Pd4Ag3Sn2 (C2/m)

Pd4Ag3Sn2 was derived from Pd4Cu3Sn2 (C2/m) by replacing Cu by Ag.

PBEsol: plane-wave DFT (our DFT code), gave the structure
HSE06: hybrid DFT (our DFT code), relaxed for itself
PET-OMat-S: machine-learned potential, relaxed for itself
HISS: hybrid DFT (our DFT code), at the PBEsol geometry

Computing times, on virtual CPUs of a shared AMD EPYC server
Method | k-points | One run
PBEsol (our DFT code) | 8×8×4 | 61 s on 1 CPU
r2SCAN (VASP) | 8×8×4 | not given
HISS (our DFT code) | 8×8×4 | 94 s on 8 CPUs
HSE06 (our DFT code) | 8×8×4 | 83 s on 8 CPUs
PET-OMat-S | n/a | under 1 s on 1 CPU
One run is the wall time to compute the 9-atom cell from scratch, at fixed geometry with those k-points, plus any analysis of its bands, orbitals and charges, which differs between methods.

HSE06 tends to make a metal's bands too wide and its moments too large, so a GGA is often nearer to measurement. HISS tends to make a metal's bands too wide and its moments too large, so a GGA is often nearer to measurement. HISS is a doubly range-separated hybrid on PBE, with exact exchange only at middle range. The density of states is a broadened average over interpolated bands, and can be 20% or more from the value at the Fermi level itself.

The crystal is monoclinic (C2/m). Its primitive cell in fractional coordinates:
a, b, c = 4.692, 4.692, 8.516 Å; α, β, γ = 99.02°, 99.02°, 53.08°
Ag 0 0 0
Ag 0.338 0.338 0.4497
Ag 0.662 0.662 0.5503
Pd 0.0012 0.0012 0.3241
Pd 0.9988 0.9988 0.6759
Pd 0.3308 0.3308 0.1118
Pd 0.6692 0.6692 0.8882
Sn 0.331 0.331 0.7813
Sn 0.669 0.669 0.2187

Property | Method and value
Formation energy (eV/atom) | PBEsol gives −0.343, HSE06 gives −0.440, PET-OMat-S gives −0.321
Volume per atom (Å³) | PBEsol gives 16.40, HSE06 gives 16.90, PET-OMat-S gives 17.31
Bulk modulus (GPa) | PET-OMat-S gives 117
Density of states at E_F (states/eV per atom) | PBEsol gives 0.30, HSE06 gives 0.26, HISS gives 0.22

It has no band gap in PBEsol. It has none in HISS or HSE06 either.

At 0 K, PET-OMat-S finds no imaginary vibration in a supercell of 72 atoms.